Relaxed structures: Mg2P2O7

In Mg2P2O7, every Mg atom was replaced by Ca or Zn. Each began in the structure of Mg2P2O7, and the atoms and the lattice relaxed within its symmetry.

Mg2P2O7 (P21/c), relaxed in r2SCAN:
{"group": "P2_1/c", "cell": {"a": 6.954, "b": 8.29, "c": 9.069, "beta": 113.76}, "sites": [["Mg", "4e", 0.2324, 0.0703, 0.1096], ["Mg", "4e", 0.3032, 0.06, 0.6764], ["O", "4e", 0.0226, 0.5974, 0.6184], ["O", "4e", 0.115, 0.6102, 0.1888], ["O", "4e", 0.1218, 0.2412, 0.7035], ["O", "4e", 0.2499, 0.6703, 0.9007], ["O", "4e", 0.3759, 0.236, 0.5471], ["O", "4e", 0.4475, 0.6114, 0.6041], ["O", "4e", 0.4811, 0.0902, 0.3437], ["P", "4e", 0.0578, 0.7321, 0.741], ["P", "4e", 0.4696, 0.7258, 0.0335]]}

Mg2P2O7 (P21/c), relaxed in PBEsol:
{"group": "P2_1/c", "cell": {"a": 6.97, "b": 8.318, "c": 9.077, "beta": 113.74}, "sites": [["Mg", "4e", 0.2324, 0.0701, 0.1096], ["Mg", "4e", 0.3031, 0.0598, 0.6764], ["O", "4e", 0.0223, 0.597, 0.6178], ["O", "4e", 0.1143, 0.6096, 0.1887], ["O", "4e", 0.1228, 0.2411, 0.7036], ["O", "4e", 0.2497, 0.6693, 0.9011], ["O", "4e", 0.3751, 0.236, 0.5472], ["O", "4e", 0.4477, 0.6108, 0.6042], ["O", "4e", 0.4807, 0.0899, 0.343], ["P", "4e", 0.0575, 0.7321, 0.7408], ["P", "4e", 0.4701, 0.7259, 0.0338]]}

Zn2P2O7 (P21/c), relaxed in PBEsol:
{"group": "P2_1/c", "cell": {"a": 6.97, "b": 8.305, "c": 9.061, "beta": 112.93}, "sites": [["O", "4e", 0.0269, 0.5972, 0.6182], ["O", "4e", 0.1074, 0.6059, 0.1813], ["O", "4e", 0.1228, 0.2425, 0.7064], ["O", "4e", 0.2516, 0.6767, 0.8974], ["O", "4e", 0.3714, 0.2375, 0.5482], ["O", "4e", 0.4494, 0.6093, 0.6038], ["O", "4e", 0.4835, 0.0889, 0.348], ["P", "4e", 0.0596, 0.735, 0.7387], ["P", "4e", 0.4699, 0.7273, 0.0313], ["Zn", "4e", 0.2312, 0.0692, 0.1109], ["Zn", "4e", 0.304, 0.0594, 0.6808]]}
